Relaxed structures: RbHg2F5

One point defect at a time was put into RbHg2F5: Rb vacancy; Hg vacancy; Li interstitial. The perfect cell has 32 atoms. Its lattice was held, and the atoms relaxed.

A neutral Rb vacancy in RbHg2F5 (Immm), 32-atom cell, spin-polarized, relaxed in r2SCAN:
{"group": "Fmmm", "cell": {"a": 7.258, "b": 11.818, "c": 23.893}, "sites": [["F", "8d", 0.25, 0, 0.25], ["F", "8h", 0, 0.2407, 0.5], ["F", "16m", 0, 0.1284, 0.169], ["F", "16m", 0, 0.1347, 0.3271], ["F", "32p", 0.2368, 0.1247, 0.4182], ["Hg", "16m", 0, 0.2379, 0.0909], ["Hg", "16n", 0.2406, 0, 0.3431], ["Rb", "4b", 0, 0, 0.5], ["Rb", "8f", 0.25, 0.25, 0.25]]}

A neutral Rb vacancy in RbHg2F5 (Immm), 32-atom cell, spin-polarized, relaxed in PBEsol:
{"group": "Fmmm", "cell": {"a": 7.272, "b": 11.762, "c": 23.833}, "sites": [["F", "8d", 0.25, 0, 0.25], ["F", "8h", 0, 0.2391, 0.5], ["F", "16m", 0, 0.1283, 0.1689], ["F", "16m", 0, 0.1346, 0.3267], ["F", "32p", 0.2368, 0.1245, 0.4181], ["Hg", "16m", 0, 0.2378, 0.0909], ["Hg", "16n", 0.2401, 0, 0.3431], ["Rb", "4b", 0, 0, 0.5], ["Rb", "8f", 0.25, 0.25, 0.25]]}

A neutral Rb vacancy in RbHg2F5 (Immm), 32-atom cell, spin-polarized, relaxed in r2SCAN+D3(BJ)-ATM:
{"group": "Fmmm", "cell": {"a": 7.221, "b": 11.79, "c": 23.822}, "sites": [["F", "8d", 0.25, 0, 0.25], ["F", "8h", 0, 0.2411, 0.5], ["F", "16m", 0, 0.1288, 0.1694], ["F", "16m", 0, 0.1353, 0.327], ["F", "32p", 0.2369, 0.1241, 0.4186], ["Hg", "16m", 0, 0.238, 0.0909], ["Hg", "16n", 0.2407, 0, 0.3432], ["Rb", "4b", 0, 0, 0.5], ["Rb", "8f", 0.25, 0.25, 0.25]]}

A neutral Hg vacancy in RbHg2F5 (Immm), 32-atom cell, spin-polarized, relaxed in r2SCAN:
{"group": "Fmm2", "cell": {"a": 7.258, "b": 11.818, "c": 23.893}, "sites": [["F", "4a", 0, 0, 0.2403], ["F", "4a", 0, 0, 0.7462], ["F", "8b", 0.25, 0.25, 0.003], ["F", "8c", 0, 0.1158, 0.0784], ["F", "8c", 0, 0.1167, 0.9261], ["F", "8c", 0, 0.1171, 0.5772], ["F", "8c", 0, 0.1407, 0.417], ["F", "16e", 0.199, 0.134, 0.8306], ["F", "16e", 0.2322, 0.1344, 0.6703], ["Hg", "4a", 0, 0, 0.1538], ["Hg", "4a", 0, 0, 0.6562], ["Hg", "4a", 0, 0, 0.8403], ["Hg", "8b", 0.25, 0.25, 0.094], ["Hg", "8b", 0.25, 0.25, 0.4093], ["Rb", "8c", 0, 0.2221, 0.256], ["Rb", "8d", 0.2469, 0, 0.4971]]}

A neutral Hg vacancy in RbHg2F5 (Immm), 32-atom cell, spin-polarized, relaxed in PBEsol:
{"group": "Fmm2", "cell": {"a": 7.272, "b": 11.762, "c": 23.833}, "sites": [["F", "4a", 0, 0, 0.2396], ["F", "4a", 0, 0, 0.7464], ["F", "8b", 0.25, 0.25, 0.0028], ["F", "8c", 0, 0.1158, 0.0777], ["F", "8c", 0, 0.1163, 0.9267], ["F", "8c", 0, 0.1172, 0.577], ["F", "8c", 0, 0.1413, 0.4169], ["F", "16e", 0.1996, 0.1358, 0.8308], ["F", "16e", 0.2328, 0.1344, 0.67], ["Hg", "4a", 0, 0, 0.1531], ["Hg", "4a", 0, 0, 0.6564], ["Hg", "4a", 0, 0, 0.8408], ["Hg", "8b", 0.25, 0.25, 0.0939], ["Hg", "8b", 0.25, 0.25, 0.4092], ["Rb", "8c", 0, 0.2204, 0.2572], ["Rb", "8d", 0.2479, 0, 0.4972]]}

A neutral Hg vacancy in RbHg2F5 (Immm), 32-atom cell, spin-polarized, relaxed in r2SCAN+D3(BJ)-ATM:
{"group": "Fmm2", "cell": {"a": 7.221, "b": 11.79, "c": 23.822}, "sites": [["F", "4a", 0, 0, 0.2409], ["F", "4a", 0, 0, 0.7463], ["F", "8b", 0.25, 0.25, 0.0029], ["F", "8c", 0, 0.1155, 0.0783], ["F", "8c", 0, 0.1164, 0.9261], ["F", "8c", 0, 0.1169, 0.5769], ["F", "8c", 0, 0.1394, 0.4172], ["F", "16e", 0.2002, 0.1341, 0.8304], ["F", "16e", 0.2319, 0.1348, 0.6707], ["Hg", "4a", 0, 0, 0.1541], ["Hg", "4a", 0, 0, 0.6561], ["Hg", "4a", 0, 0, 0.8403], ["Hg", "8b", 0.25, 0.25, 0.094], ["Hg", "8b", 0.25, 0.25, 0.4092], ["Rb", "8c", 0, 0.2224, 0.2558], ["Rb", "8d", 0.2464, 0, 0.4969]]}

A neutral Li interstitial in RbHg2F5 (Immm), 32-atom cell, relaxed in r2SCAN:
{"group": "Fmmm", "cell": {"a": 7.258, "b": 11.818, "c": 23.893}, "sites": [["F", "8c", 0, 0.25, 0.25], ["F", "8g", 0.2449, 0, 0.5], ["F", "16m", 0, 0.1191, 0.0691], ["F", "16m", 0, 0.139, 0.4215], ["F", "32p", 0.2462, 0.119, 0.1717], ["Hg", "16m", 0, 0.2471, 0.1563], ["Hg", "16n", 0.2388, 0, 0.4039], ["Li", "4a", 0, 0, 0], ["Rb", "8e", 0.25, 0.25, 0], ["Rb", "8i", 0, 0, 0.2506]]}

A neutral Li interstitial in RbHg2F5 (Immm), 32-atom cell, relaxed in PBEsol:
{"group": "Fmmm", "cell": {"a": 7.272, "b": 11.762, "c": 23.833}, "sites": [["F", "8c", 0, 0.25, 0.25], ["F", "8g", 0.2452, 0, 0.5], ["F", "16m", 0, 0.1201, 0.0693], ["F", "16m", 0, 0.1384, 0.4215], ["F", "32p", 0.2457, 0.1191, 0.1718], ["Hg", "16m", 0, 0.2475, 0.1562], ["Hg", "16n", 0.2398, 0, 0.4038], ["Li", "4a", 0, 0, 0], ["Rb", "8e", 0.25, 0.25, 0], ["Rb", "8i", 0, 0, 0.2506]]}

A neutral Li interstitial in RbHg2F5 (Immm), 32-atom cell, relaxed in r2SCAN+D3(BJ)-ATM:
{"group": "Fmmm", "cell": {"a": 7.221, "b": 11.79, "c": 23.822}, "sites": [["F", "8c", 0, 0.25, 0.25], ["F", "8g", 0.2438, 0, 0.5], ["F", "16m", 0, 0.1191, 0.0691], ["F", "16m", 0, 0.1397, 0.4219], ["F", "32p", 0.2469, 0.1187, 0.172], ["Hg", "16m", 0, 0.2468, 0.1562], ["Hg", "16n", 0.238, 0, 0.4038], ["Li", "4a", 0, 0, 0], ["Rb", "8e", 0.25, 0.25, 0], ["Rb", "8i", 0, 0, 0.2506]]}
